Relaxed structures: TiPt

A uniaxial stress strained TiPt along [010]. Positive strain is tensile. The atoms and the rest of the lattice relaxed, so that the only stress is the imposed one.

TiPt (Pmma), relaxed in WC (GPAW):
{"group": "Pmma", "cell": {"a": 4.58, "b": 2.752, "c": 4.832}, "sites": [["Pt", "2f", 0.25, 0.5, 0.3122], ["Ti", "2e", 0.25, 0, 0.8037]]}

TiPt (Pmma), relaxed in SG4 (VASP):
{"group": "Pmma", "cell": {"a": 4.566, "b": 2.742, "c": 4.821}, "sites": [["Pt", "2f", 0.25, 0.5, 0.3138], ["Ti", "2e", 0.25, 0, 0.8042]]}

TiPt (Pmma), relaxed in r2SCAN+rVV10 (VASP):
{"group": "Pmma", "cell": {"a": 4.595, "b": 2.755, "c": 4.845}, "sites": [["Pt", "2f", 0.25, 0.5, 0.3121], ["Ti", "2e", 0.25, 0, 0.8022]]}

TiPt (Pmma), +1.5% uniaxial strain along [010], relaxed in r2SCAN (VASP):
{"group": "Pmma", "cell": {"a": 4.584, "b": 2.805, "c": 4.845}, "sites": [["Pt", "2f", 0.25, 0.5, 0.3116], ["Ti", "2e", 0.25, 0, 0.7997]]}

TiPt (Pmma), +1.5% uniaxial strain along [010], relaxed in PBEsol (VASP):
{"group": "Pmma", "cell": {"a": 4.548, "b": 2.782, "c": 4.808}, "sites": [["Pt", "2f", 0.25, 0.5, 0.3124], ["Ti", "2e", 0.25, 0, 0.8024]]}

TiPt (Pmma), +1.5% uniaxial strain along [010], relaxed in WC (GPAW):
{"group": "Pmma", "cell": {"a": 4.559, "b": 2.793, "c": 4.818}, "sites": [["Pt", "2f", 0.25, 0.5, 0.3116], ["Ti", "2e", 0.25, 0, 0.8022]]}

TiPt (Pmma), +1.5% uniaxial strain along [010], relaxed in SG4 (VASP):
{"group": "Pmma", "cell": {"a": 4.547, "b": 2.783, "c": 4.807}, "sites": [["Pt", "2f", 0.25, 0.5, 0.3132], ["Ti", "2e", 0.25, 0, 0.8026]]}

TiPt (Pmma), +3% uniaxial strain along [010], relaxed in r2SCAN (VASP):
{"group": "Pmma", "cell": {"a": 4.56, "b": 2.846, "c": 4.833}, "sites": [["Pt", "2f", 0.25, 0.5, 0.3113], ["Ti", "2e", 0.25, 0, 0.798]]}

TiPt (Pmma), +3% uniaxial strain along [010], relaxed in PBEsol (VASP):
{"group": "Pmma", "cell": {"a": 4.525, "b": 2.823, "c": 4.795}, "sites": [["Pt", "2f", 0.25, 0.5, 0.3117], ["Ti", "2e", 0.25, 0, 0.8008]]}

TiPt (Pmma), +3% uniaxial strain along [010], relaxed in WC (GPAW):
{"group": "Pmma", "cell": {"a": 4.535, "b": 2.834, "c": 4.805}, "sites": [["Pt", "2f", 0.25, 0.5, 0.3109], ["Ti", "2e", 0.25, 0, 0.8006]]}

TiPt (Pmma), +3% uniaxial strain along [010], relaxed in SG4 (VASP):
{"group": "Pmma", "cell": {"a": 4.527, "b": 2.825, "c": 4.793}, "sites": [["Pt", "2f", 0.25, 0.5, 0.3124], ["Ti", "2e", 0.25, 0, 0.8009]]}

TiPt (Pmma), +4.5% uniaxial strain along [010], relaxed in r2SCAN (VASP):
{"group": "Pmma", "cell": {"a": 4.534, "b": 2.888, "c": 4.822}, "sites": [["Pt", "2f", 0.25, 0.5, 0.3108], ["Ti", "2e", 0.25, 0, 0.796]]}

TiPt (Pmma), +4.5% uniaxial strain along [010], relaxed in PBEsol (VASP):
{"group": "Pmma", "cell": {"a": 4.5, "b": 2.864, "c": 4.784}, "sites": [["Pt", "2f", 0.25, 0.5, 0.3108], ["Ti", "2e", 0.25, 0, 0.7987]]}

TiPt (Pmma), +4.5% uniaxial strain along [010], relaxed in WC (GPAW):
{"group": "Pmma", "cell": {"a": 4.509, "b": 2.876, "c": 4.791}, "sites": [["Pt", "2f", 0.25, 0.5, 0.3101], ["Ti", "2e", 0.25, 0, 0.7989]]}

TiPt (Pmma), +4.5% uniaxial strain along [010], relaxed in SG4 (VASP):
{"group": "Pmma", "cell": {"a": 4.503, "b": 2.866, "c": 4.78}, "sites": [["Pt", "2f", 0.25, 0.5, 0.3115], ["Ti", "2e", 0.25, 0, 0.799]]}

TiPt (Pmma), +4.5% uniaxial strain along [010], relaxed in r2SCAN+rVV10 (VASP):
{"group": "Pmma", "cell": {"a": 4.528, "b": 2.879, "c": 4.807}, "sites": [["Pt", "2f", 0.25, 0.5, 0.3109], ["Ti", "2e", 0.25, 0, 0.7971]]}

TiPt (Pmma), +4.5% uniaxial strain along [010], other dimensions held, relaxed in r2SCAN (VASP):
{"group": "Pmma", "cell": {"a": 4.605, "b": 2.888, "c": 4.856}, "sites": [["Pt", "2f", 0.25, 0.5, 0.311], ["Ti", "2e", 0.25, 0, 0.7949]]}

TiPt (Pmma), +4.5% uniaxial strain along [010], other dimensions held, relaxed in PBEsol (VASP):
{"group": "Pmma", "cell": {"a": 4.569, "b": 2.864, "c": 4.821}, "sites": [["Pt", "2f", 0.25, 0.5, 0.3111], ["Ti", "2e", 0.25, 0, 0.7976]]}

TiPt (Pmma), +4.5% uniaxial strain along [010], other dimensions held, relaxed in WC (GPAW):
{"group": "Pmma", "cell": {"a": 4.58, "b": 2.876, "c": 4.832}, "sites": [["Pt", "2f", 0.25, 0.5, 0.3103], ["Ti", "2e", 0.25, 0, 0.7976]]}

TiPt (Pmma), +4.5% uniaxial strain along [010], other dimensions held, relaxed in SG4 (VASP):
{"group": "Pmma", "cell": {"a": 4.566, "b": 2.866, "c": 4.821}, "sites": [["Pt", "2f", 0.25, 0.5, 0.312], ["Ti", "2e", 0.25, 0, 0.7979]]}
